Relaxed structures: MgPd4Zn2Ga

The Mg and Ga atoms of MgPd4Zn2Ga were arranged in different patterns on the sites that they share. All patterns used one cell of 24 atoms with 6 of these sites, and the atoms and the lattice relaxed.

MgPd4Zn2Ga (started in P4/mmm), relaxed in PBEsol (VASP) (doubtful: it relaxed to a cell whose proportions differ from the given one's by over 8%):
{"group": "Cmmm", "cell": {"a": 5.756, "b": 5.759, "c": 6.874}, "sites": [["Ga", "2c", 0, 0.5, 0.5], ["Mg", "2a", 0, 0, 0], ["Pd", "8m", 0.25, 0.25, 0.2602], ["Zn", "2b", 0, 0.5, 0], ["Zn", "2d", 0, 0, 0.5]]}

MgPd4Zn2Ga (Amm2), relaxed in PBEsol (VASP) (doubtful: it relaxed to a cell whose proportions differ from the given one's by over 8%):
{"group": "Amm2", "cell": {"a": 6.863, "b": 5.759, "c": 17.267}, "sites": [["Ga", "2a", 0, 0, 0.6685], ["Ga", "2b", 0.5, 0, 0.1647], ["Ga", "2b", 0.5, 0, 0.8332], ["Mg", "2a", 0, 0, 0.3338], ["Mg", "2a", 0, 0, 0.9981], ["Mg", "2b", 0.5, 0, 0.5016], ["Pd", "8f", 0.2441, 0.2497, 0.5859], ["Pd", "8f", 0.2577, 0.2472, 0.7489], ["Pd", "8f", 0.2584, 0.2462, 0.9153], ["Zn", "2a", 0, 0, 0.1697], ["Zn", "2a", 0, 0, 0.4973], ["Zn", "2a", 0, 0, 0.8326], ["Zn", "2b", 0.5, 0, 0.0036], ["Zn", "2b", 0.5, 0, 0.333], ["Zn", "2b", 0.5, 0, 0.6639]]}
